Relaxed structures: SrAl4O7

Biaxial strain was applied to SrAl4O7 in the (001) plane. Positive strain is tensile. The atoms and the rest of the lattice relaxed, so that the only stress is the imposed one.

SrAl4O7 (C2/c), relaxed in SCAN+rVV10 (VASP):
{"group": "C2/c", "cell": {"a": 13.006, "b": 9.009, "c": 5.534, "beta": 106.13}, "sites": [["Al", "8f", 0.1217, 0.4404, 0.2654], ["Al", "8f", 0.1684, 0.087, 0.294], ["O", "4e", 0, 0.4747, 0.75], ["O", "8f", 0.1189, 0.038, 0.5454], ["O", "8f", 0.1251, 0.2593, 0.1699], ["O", "8f", 0.1904, 0.4446, 0.5971], ["Sr", "4e", 0, 0.1898, 0.75]]}

SrAl4O7 (C2/c), -1% biaxial strain in the (001) plane, relaxed in r2SCAN (our DFT code):
{"group": "C2/c", "cell": {"a": 12.929, "b": 8.939, "c": 5.572, "beta": 105.78}, "sites": [["Al", "8f", 0.1222, 0.4407, 0.2682], ["Al", "8f", 0.1678, 0.0869, 0.2938], ["O", "4e", 0, 0.4737, 0.75], ["O", "8f", 0.119, 0.0391, 0.5465], ["O", "8f", 0.1245, 0.2595, 0.1678], ["O", "8f", 0.1902, 0.4431, 0.5976], ["Sr", "4e", 0, 0.1913, 0.75]]}

SrAl4O7 (C2/c), -1% biaxial strain in the (001) plane, relaxed in PBEsol (our DFT code):
{"group": "C2/c", "cell": {"a": 12.956, "b": 8.948, "c": 5.57, "beta": 106.11}, "sites": [["Al", "8f", 0.1214, 0.4412, 0.2622], ["Al", "8f", 0.1674, 0.0871, 0.2952], ["O", "4e", 0, 0.4704, 0.75], ["O", "8f", 0.1179, 0.0404, 0.5482], ["O", "8f", 0.1231, 0.259, 0.1633], ["O", "8f", 0.1903, 0.4426, 0.5937], ["Sr", "4e", 0, 0.1892, 0.75]]}

SrAl4O7 (C2/c), -1% biaxial strain in the (001) plane, relaxed in SCAN+rVV10 (VASP):
{"group": "C2/c", "cell": {"a": 12.877, "b": 8.919, "c": 5.558, "beta": 105.71}, "sites": [["Al", "8f", 0.1225, 0.441, 0.2684], ["Al", "8f", 0.1676, 0.087, 0.2935], ["O", "4e", 0, 0.4736, 0.75], ["O", "8f", 0.1189, 0.0394, 0.5467], ["O", "8f", 0.1248, 0.2598, 0.1671], ["O", "8f", 0.1903, 0.4426, 0.5977], ["Sr", "4e", 0, 0.1919, 0.75]]}

SrAl4O7 (C2/c), +1% biaxial strain in the (001) plane, relaxed in r2SCAN (our DFT code):
{"group": "C2/c", "cell": {"a": 13.19, "b": 9.12, "c": 5.525, "beta": 106.62}, "sites": [["Al", "8f", 0.1208, 0.4395, 0.2624], ["Al", "8f", 0.1693, 0.0867, 0.2943], ["O", "4e", 0, 0.4768, 0.75], ["O", "8f", 0.119, 0.0362, 0.543], ["O", "8f", 0.1254, 0.2585, 0.1726], ["O", "8f", 0.1903, 0.4468, 0.5965], ["Sr", "4e", 0, 0.1869, 0.75]]}

SrAl4O7 (C2/c), +1% biaxial strain in the (001) plane, relaxed in PBEsol (our DFT code):
{"group": "C2/c", "cell": {"a": 13.217, "b": 9.129, "c": 5.517, "beta": 107.09}, "sites": [["Al", "8f", 0.1197, 0.44, 0.2543], ["Al", "8f", 0.169, 0.087, 0.2962], ["O", "4e", 0, 0.4732, 0.75], ["O", "8f", 0.1178, 0.0375, 0.5446], ["O", "8f", 0.124, 0.2579, 0.1676], ["O", "8f", 0.1904, 0.4464, 0.5913], ["Sr", "4e", 0, 0.184, 0.75]]}

SrAl4O7 (C2/c), +1% biaxial strain in the (001) plane, relaxed in SCAN+rVV10 (VASP):
{"group": "C2/c", "cell": {"a": 13.137, "b": 9.1, "c": 5.51, "beta": 106.58}, "sites": [["Al", "8f", 0.1209, 0.4398, 0.2622], ["Al", "8f", 0.1692, 0.0869, 0.2944], ["O", "4e", 0, 0.4762, 0.75], ["O", "8f", 0.1189, 0.0365, 0.5436], ["O", "8f", 0.1255, 0.2588, 0.1723], ["O", "8f", 0.1904, 0.4464, 0.5963], ["Sr", "4e", 0, 0.1874, 0.75]]}

SrAl4O7 (C2/c), +2% biaxial strain in the (001) plane, relaxed in r2SCAN (our DFT code):
{"group": "C2/c", "cell": {"a": 13.321, "b": 9.21, "c": 5.502, "beta": 107.08}, "sites": [["Al", "8f", 0.1201, 0.4387, 0.2593], ["Al", "8f", 0.1702, 0.0867, 0.2944], ["O", "4e", 0, 0.479, 0.75], ["O", "8f", 0.1191, 0.0347, 0.5407], ["O", "8f", 0.126, 0.258, 0.1745], ["O", "8f", 0.1903, 0.4484, 0.5959], ["Sr", "4e", 0, 0.1841, 0.75]]}

SrAl4O7 (C2/c), +2% biaxial strain in the (001) plane, relaxed in PBEsol (our DFT code):
{"group": "C2/c", "cell": {"a": 13.348, "b": 9.219, "c": 5.49, "beta": 107.61}, "sites": [["Al", "8f", 0.1188, 0.4392, 0.7499], ["Al", "8f", 0.1699, 0.087, 0.7965], ["O", "4e", 0, 0.4754, 0.25], ["O", "8f", 0.1179, 0.0361, 0.0425], ["O", "8f", 0.1245, 0.2573, 0.6691], ["O", "8f", 0.1903, 0.4481, 0.0899], ["Sr", "4e", 0, 0.1807, 0.25]]}

SrAl4O7 (C2/c), +2% biaxial strain in the (001) plane, relaxed in SCAN+rVV10 (VASP):
{"group": "C2/c", "cell": {"a": 13.267, "b": 9.19, "c": 5.486, "beta": 107.05}, "sites": [["Al", "8f", 0.1202, 0.4391, 0.2588], ["Al", "8f", 0.17, 0.0869, 0.2947], ["O", "4e", 0, 0.4781, 0.75], ["O", "8f", 0.119, 0.035, 0.5415], ["O", "8f", 0.1261, 0.2583, 0.1744], ["O", "8f", 0.1904, 0.4481, 0.5955], ["Sr", "4e", 0, 0.1845, 0.75]]}

SrAl4O7 (C2/c), +2% biaxial strain in the (001) plane, other dimensions held, relaxed in r2SCAN (our DFT code):
{"group": "C2/c", "cell": {"a": 13.321, "b": 9.21, "c": 5.558, "beta": 106.52}, "sites": [["Al", "8f", 0.1208, 0.4386, 0.7641], ["Al", "8f", 0.1701, 0.0862, 0.7942], ["O", "4e", 0, 0.4798, 0.25], ["O", "8f", 0.1196, 0.0338, 0.0408], ["O", "8f", 0.1259, 0.258, 0.6774], ["O", "8f", 0.1904, 0.4492, 0.097], ["Sr", "4e", 0, 0.1858, 0.25]]}

SrAl4O7 (C2/c), +2% biaxial strain in the (001) plane, other dimensions held, relaxed in PBEsol (our DFT code):
{"group": "C2/c", "cell": {"a": 13.348, "b": 9.219, "c": 5.553, "beta": 106.89}, "sites": [["Al", "8f", 0.1198, 0.439, 0.7567], ["Al", "8f", 0.1696, 0.0865, 0.7958], ["O", "4e", 0, 0.4764, 0.25], ["O", "8f", 0.1184, 0.0351, 0.0425], ["O", "8f", 0.1243, 0.2573, 0.6723], ["O", "8f", 0.1905, 0.449, 0.092], ["Sr", "4e", 0, 0.183, 0.25]]}

SrAl4O7 (C2/c), +2% biaxial strain in the (001) plane, other dimensions held, relaxed in SCAN+rVV10 (VASP):
{"group": "C2/c", "cell": {"a": 13.267, "b": 9.19, "c": 5.543, "beta": 106.44}, "sites": [["Al", "8f", 0.1209, 0.4389, 0.2638], ["Al", "8f", 0.1699, 0.0864, 0.2947], ["O", "4e", 0, 0.479, 0.75], ["O", "8f", 0.1196, 0.0344, 0.5423], ["O", "8f", 0.1259, 0.2582, 0.1772], ["O", "8f", 0.1905, 0.4489, 0.5966], ["Sr", "4e", 0, 0.1865, 0.75]]}
